Relaxed structures: GeSb2SeTe3

One point defect at a time was put into strained GeSb2SeTe3: Se vacancy; Sb vacancy (next to 6 Te); Te vacancy (next to 6 Sb). The perfect cell has 28 atoms. Its lattice was held, and the atoms relaxed.

A neutral Se vacancy in GeSb2SeTe3 (R3m), under -1.5% of biaxial strain in the (0001) plane (on the ordered crystal's own axes), 28-atom cell, relaxed in rVV10:
{"group": "R3m", "cell": {"a": 8.45, "c": 41.945}, "sites": [["Ge", "3a", 0, 0, 0.435], ["Ge", "9b", 0.001, 0.5005, 0.4339], ["Sb", "3a", 0, 0, 0.0003], ["Sb", "3a", 0, 0, 0.567], ["Sb", "9b", 0.0031, 0.5015, 0.0015], ["Sb", "9b", 0.01, 0.505, 0.5681], ["Se", "9b", 0.0032, 0.5016, 0.8666], ["Te", "3a", 0, 0, 0.1349], ["Te", "3a", 0, 0, 0.2814], ["Te", "3a", 0, 0, 0.71], ["Te", "9b", 0.0014, 0.5007, 0.285], ["Te", "9b", 0.003, 0.5015, 0.711], ["Te", "9b", 0.168, 0.336, 0.4692]]}

A neutral Sb vacancy (next to 6 Te) in GeSb2SeTe3 (R3m), under -1.5% of biaxial strain in the (0001) plane (on the ordered crystal's own axes), 28-atom cell, relaxed in rVV10:
{"group": "R3m", "cell": {"a": 8.45, "c": 41.945}, "sites": [["Ge", "3a", 0, 0, 0.4223], ["Ge", "9b", 0.167, 0.334, 0.767], ["Sb", "3a", 0, 0, 0.5788], ["Sb", "9b", 0.0037, 0.5018, 0.0028], ["Sb", "9b", 0.1679, 0.3358, 0.9009], ["Se", "3a", 0, 0, 0.8641], ["Se", "9b", 0.001, 0.5005, 0.8667], ["Te", "3a", 0, 0, 0.1355], ["Te", "3a", 0, 0, 0.2851], ["Te", "3a", 0, 0, 0.7121], ["Te", "9b", 0.0088, 0.5044, 0.1324], ["Te", "9b", 0.0109, 0.5055, 0.7106], ["Te", "9b", 0.1718, 0.3436, 0.6199]]}

A neutral Te vacancy (next to 6 Sb) in GeSb2SeTe3 (R3m), under -1.5% of biaxial strain in the (0001) plane (on the ordered crystal's own axes), 28-atom cell, relaxed in rVV10:
27
Lattice="-8.4499 0 0 4.2249 7.3178 0 0 -4.8785 -13.9818" pbc="T T T"
Sb -6.38 -1.289 -13.861
Sb 4.191 2.443 -13.835
Sb -2.147 -1.28 -13.71
Te -0.003 0.096 -12.256
Te -6.297 -3.715 -12.158
Te -2.214 -3.744 -12.122
Te -4.261 0.001 -12.022
Ge -0.029 -2.428 -9.909
Ge -4.244 -2.444 -9.759
Ge -2.138 1.206 -9.77
Ge 2.107 1.226 -9.739
Te -6.38 -1.22 -8.343
Te -2.122 -1.239 -8.349
Te -0.014 2.429 -8.288
Te -4.235 2.462 -8.339
Se -2.115 3.663 -5.698
Se -4.242 -0.017 -5.57
Se -0.037 -0.026 -5.559
Se 2.122 3.604 -5.6
Sb -4.263 4.851 -4.321
Sb -2.14 1.12 -4.167
Sb 0.012 4.826 -4.108
Sb -5.969 1.302 -3.666
Te 0.02 2.426 -1.957
Te -2.126 6.081 -2.015
Te 2.09 6.107 -2.039
Sb -4.313 0.33 -0.519
